Relaxed structures: Pt2Si

In Pt2Si, one Pt atom in 18 (11-fold site) was replaced by Ni or Au. All runs used one cell of 27 atoms, in which the atoms and the lattice relaxed.

Pt2Si (P31m), relaxed in PBEsol:
{"group": "P31m", "cell": {"a": 6.483, "c": 3.553}, "sites": [["Pt", "3c", 0, 0.2762, 0.4975], ["Pt", "3c", 0, 0.6177, 0.9976], ["Si", "1a", 0, 0, 0.9982], ["Si", "2b", "1/3", "2/3", 0.5082]]}

Pt2Si (P31m), relaxed in HSE06:
{"group": "P31m", "cell": {"a": 6.466, "c": 3.58}, "sites": [["Pt", "3c", 0, 0.275, 0.497], ["Pt", "3c", 0, 0.6164, 0.9969], ["Si", "1a", 0, 0, 0.9977], ["Si", "2b", "1/3", "2/3", 0.5102]]}

Ni substituting for Pt (11-fold site) in Pt2Si (P31m), 1 in 18, relaxed in PBEsol:
27
Lattice="6.4461 0 3.5341 -3.2229 5.6226 3.5338 -3.2229 -5.6226 3.5338" pbc="T T T"
Pt -1.205 -2.156 3.537
Si 0.01 0 3.535
Pt 2.475 0 3.519
Pt -1.205 2.156 3.537
Pt -2.312 -4.105 5.256
Si 0.007 -3.736 5.259
Si -3.216 -1.897 5.307
Si 3.234 -1.886 5.305
Pt 0.899 -1.536 5.315
Pt -1.813 0 5.342
Pt 4.664 0 5.315
Pt 0.899 1.536 5.315
Si -3.216 1.897 5.307
Si 3.234 1.886 5.305
Si 0.007 3.736 5.259
Pt -2.312 4.105 5.256
Pt 1.946 -3.486 7.072
Pt -1.258 -2.153 7.067
Si -6.427 0 7.062
Ni -4.008 0 7.061
Si 0.003 0 7.08
Pt 2.476 0 7.101
Pt -1.258 2.153 7.067
Pt 1.946 3.486 7.072
Pt -1.812 0 8.79
Pt 0.9 -1.528 8.875
Pt 0.9 1.528 8.875

Ni substituting for Pt (11-fold site) in Pt2Si (P31m), 1 in 18, relaxed in HSE06:
27
Lattice="6.4212 0 3.5619 -3.2103 5.6165 3.5614 -3.2103 -5.6165 3.5614" pbc="T T T"
Pt 2.47 0 3.547
Pt -1.199 -2.163 3.561
Si 0.016 0 3.558
Pt -1.199 2.163 3.561
Pt -2.301 -4.104 5.293
Si 0.013 -3.732 5.305
Si -3.203 -1.894 5.34
Si -3.203 1.894 5.34
Si 0.013 3.732 5.305
Pt -2.301 4.104 5.293
Si 3.223 -1.883 5.351
Pt 0.893 -1.529 5.357
Pt -1.796 0 5.371
Pt 4.654 0 5.36
Pt 0.893 1.529 5.357
Si 3.223 1.883 5.351
Pt 1.931 -3.475 7.132
Pt -1.276 -2.147 7.12
Si -6.396 0 7.122
Ni -3.972 0 7.115
Si -0.005 0 7.135
Pt -1.276 2.147 7.12
Pt 1.931 3.475 7.132
Pt 2.466 0 7.158
Pt 0.889 -1.522 8.947
Pt -1.792 0 8.869
Pt 0.889 1.522 8.947

Au substituting for Pt (11-fold site) in Pt2Si (P31m), 1 in 18, relaxed in PBEsol:
27
Lattice="6.4431 0 3.5849 -3.2174 5.6422 3.5776 -3.2174 -5.6422 3.5776" pbc="T T T"
Pt -1.176 -2.191 3.573
Si 0.014 0 3.579
Pt 2.468 0 3.595
Si 6.398 0 3.572
Pt -1.176 2.191 3.573
Si -3.181 -1.924 5.183
Si -3.181 1.924 5.183
Pt -2.304 -4.126 5.337
Pt -1.77 0 5.336
Pt -2.304 4.126 5.337
Si 3.236 -1.891 5.404
Pt 0.903 -1.535 5.39
Pt 4.66 0 5.402
Pt 0.903 1.535 5.39
Si 3.236 1.891 5.404
Si 0.013 -3.71 5.538
Si 0.013 3.71 5.538
Au -3.915 0 7.125
Pt 1.982 -3.493 7.171
Pt -1.322 -2.127 7.152
Si -0.036 0 7.169
Pt 2.454 0 7.182
Pt -1.322 2.127 7.152
Pt 1.982 3.493 7.171
Pt 0.894 -1.556 8.954
Pt -1.8 0 8.951
Pt 0.894 1.556 8.954

Au substituting for Pt (11-fold site) in Pt2Si (P31m), 1 in 18, relaxed in HSE06:
27
Lattice="6.4223 0 3.615 -3.2081 5.6285 3.6095 -3.2081 -5.6285 3.6095" pbc="T T T"
Pt -1.195 -2.182 3.607
Si 0.013 0 3.61
Pt 2.465 0 3.622
Si 6.372 0 3.606
Pt -1.195 2.182 3.607
Si -3.17 -1.918 5.229
Si -3.17 1.918 5.229
Pt -2.305 -4.119 5.388
Si 3.225 -1.887 5.445
Pt 0.897 -1.527 5.434
Pt -1.756 0 5.387
Pt 4.651 0 5.446
Pt 0.897 1.527 5.434
Si 3.225 1.887 5.445
Pt -2.305 4.119 5.388
Si 0.013 -3.7 5.586
Si 0.013 3.7 5.586
Pt 1.971 -3.477 7.234
Pt -1.311 -2.129 7.214
Au -3.895 0 7.193
Si -0.035 0 7.23
Pt 2.453 0 7.245
Pt -1.311 2.129 7.214
Pt 1.971 3.477 7.234
Pt 0.888 -1.545 9.034
Pt -1.784 0 9.031
Pt 0.888 1.545 9.034
